Relaxed structures: HPbOCl

Sheets with different numbers of (001) layers were taken from layered HPbOCl, stacked as in the bulk. Each sheet stands free in vacuum, and its atoms and in-plane lattice relaxed.

HPbOCl (C2/m), relaxed in rev-vdW-DF2 (VASP):
{"group": "C2/m", "cell": {"a": 10.874, "b": 4.006, "c": 7.24, "beta": 117.01}, "sites": [["Cl", "4i", 0.0684, 0.5, 0.814], ["H", "4i", 0.1165, 0, 0.6121], ["O", "4i", 0.1986, 0, 0.5885], ["Pb", "4i", 0.1715, 0, 0.2374]]}

A sheet of HPbOCl (C2/m), 1 layer, relaxed in rev-vdW-DF2 (VASP):
8
Lattice="4.0587 0 0 -2.0294 5.2699 0 0 0 17.051" pbc="T T F"
Cl 2.029 1.213 6.533
Pb 2.029 4.319 6.858
H 0 2.449 7.789
O 0 3.417 7.956
O 2.029 5.04 9.095
H 0 0.737 9.262
Pb 0 4.138 10.193
Cl 2.029 1.974 10.518

A sheet of HPbOCl (C2/m), 2 layers, relaxed in rev-vdW-DF2 (VASP):
16
Lattice="4.0276 0 0 -2.0138 5.3544 0 0 0 23.5013" pbc="T T F"
Cl 2.014 1.232 6.562
Pb 2.014 4.389 6.818
H 0 2.517 7.726
O 0 3.483 7.907
O 2.014 5.133 9.055
H 0 0.75 9.198
Pb 0 4.283 10.179
Cl 2.014 1.896 10.568
Cl 2.014 4.58 12.933
Pb 0 2.193 13.322
H 2.014 0.371 14.303
O 2.014 1.343 14.447
O 0 2.993 15.595
H 0 3.959 15.776
Pb 2.014 2.087 16.684
Cl 2.014 5.244 16.94
